Relaxed structures: AgLiCdSiS4

In AgLiCdSiS4, a fraction x of the S atoms was replaced by Se. Every composition used one cell of 8 atoms with 4 of these sites, and the atoms and the lattice relaxed.

AgLiCdSiS4 (I-4), relaxed in PBEsol (GPAW):
{"group": "I-4", "cell": {"a": 5.458, "c": 11.222}, "sites": [["Ag", "2a", 0, 0, 0], ["Cd", "2d", 0, 0.5, 0.75], ["Li", "2b", 0, 0, 0.5], ["S", "8g", 0.2112, 0.2726, 0.3672], ["Si", "2c", 0, 0.5, 0.25]]}

AgLiCdSiS4 (I-4), relaxed in optB86b-vdW (VASP):
{"group": "I-4", "cell": {"a": 5.511, "c": 11.184}, "sites": [["Ag", "2a", 0, 0, 0], ["Cd", "2d", 0, 0.5, 0.75], ["Li", "2b", 0, 0, 0.5], ["S", "8g", 0.2058, 0.2712, 0.3678], ["Si", "2c", 0, 0.5, 0.25]]}

AgLiCdSiSeS3 (P1), relaxed in PBEsol (GPAW):
8
Lattice="-2.7431 2.7767 5.6915 2.7501 -2.7113 5.6628 2.7773 2.7455 -5.6593" pbc="T T T"
S 1.606 1.238 -1.479
Li 2.659 2.855 -0.036
Ag 0.09 5.417 -0.019
S 1.304 3.97 1.603
Cd 2.767 0.028 2.868
Si 0.054 2.806 2.894
S 1.187 1.527 4.196
Se 1.502 -1.108 7.109

AgLiCdSiSeS3 (P1), relaxed in HSE06 (VASP):
8
Lattice="-2.7607 2.7978 5.7256 2.7924 -2.742 5.7137 2.791 2.7723 -5.6981" pbc="T T T"
S 1.651 1.259 -1.513
Li 2.706 2.862 -0.025
Ag 0.079 5.479 -0.021
S 1.313 3.964 1.622
Cd 2.791 0.016 2.888
Si 0.06 2.831 2.916
S 1.17 1.544 4.206
Se 1.536 -1.099 7.199

AgLiCdSiSe2S2 (P1), relaxed in PBEsol (GPAW):
8
Lattice="-2.8299 2.7662 5.7504 2.7573 -2.8289 5.7454 2.8284 2.8275 -5.7812" pbc="T T T"
Se 1.625 1.295 -1.455
Ag 5.427 0.052 -0.037
Se 1.238 3.958 1.403
Cd 2.767 -0.019 2.854
Si -0.026 2.714 2.86
S 1.179 1.498 4.151
Li 0.165 0.019 5.752
S 1.441 -1.255 7.328

AgLiCdSiSe2S2 (P1), relaxed in optB86b-vdW (VASP):
8
Lattice="-2.8625 2.8136 5.7486 2.7847 -2.8408 5.7241 2.8601 2.8384 -5.7619" pbc="T T T"
Se 1.679 1.298 -1.435
Ag 5.464 0.066 -0.042
Se 1.255 3.991 1.397
Cd 2.804 -0.025 2.848
Si -0.02 2.746 2.862
S 1.171 1.508 4.15
Li 0.153 0.041 5.744
S 1.447 -1.208 7.306

AgLiCdSiSe2S2 (P1), relaxed in HSE06 (VASP):
8
Lattice="-2.8631 2.8102 5.8087 2.7764 -2.8373 5.7794 2.8618 2.8359 -5.822" pbc="T T T"
Se 1.669 1.292 -1.5
Ag 5.498 0.043 -0.043
Se 1.259 3.977 1.463
Cd 2.791 0.012 2.875
Si -0.028 2.747 2.891
S 1.146 1.521 4.177
Li 0.124 0.025 5.797
S 1.461 -1.205 7.39

AgLiCdSiSe3S (P1), relaxed in PBEsol (GPAW):
8
Lattice="-2.8455 2.8854 5.8353 2.847 -2.8173 5.8025 2.8108 2.7827 -5.8017" pbc="T T T"
Se 1.605 1.271 -1.521
Li 2.684 2.892 0.075
Ag 0.013 5.561 0.088
S 1.276 4.068 1.611
Cd 2.84 0 2.877
Si 0.022 2.883 2.889
Se 1.211 1.52 4.294
Se 1.562 -1.158 7.247

AgLiCdSiSe3S (P1), relaxed in HSE06 (VASP):
8
Lattice="-2.8562 2.9037 5.8755 2.8821 -2.8503 5.862 2.8237 2.8178 -5.8493" pbc="T T T"
Se 1.646 1.292 -1.557
Li 2.731 2.908 0.073
Ag 0.016 5.628 0.077
S 1.289 4.063 1.632
Cd 2.856 -0.011 2.916
Si 0.029 2.907 2.906
Se 1.199 1.547 4.311
Se 1.587 -1.154 7.352

AgLiCdSiSe4 (I-4), relaxed in r2SCAN (VASP):
{"group": "I-4", "cell": {"a": 5.791, "c": 11.807}, "sites": [["Ag", "2a", 0, 0, 0], ["Cd", "2d", 0, 0.5, 0.75], ["Li", "2b", 0, 0, 0.5], ["Se", "8g", 0.211, 0.2703, 0.3687], ["Si", "2c", 0, 0.5, 0.25]]}

AgLiCdSiSe4 (I-4), relaxed in optB86b-vdW (VASP):
{"group": "I-4", "cell": {"a": 5.798, "c": 11.782}, "sites": [["Ag", "2a", 0, 0, 0], ["Cd", "2d", 0, 0.5, 0.75], ["Li", "2b", 0, 0, 0.5], ["Se", "8g", 0.2115, 0.2686, 0.3705], ["Si", "2c", 0, 0.5, 0.25]]}
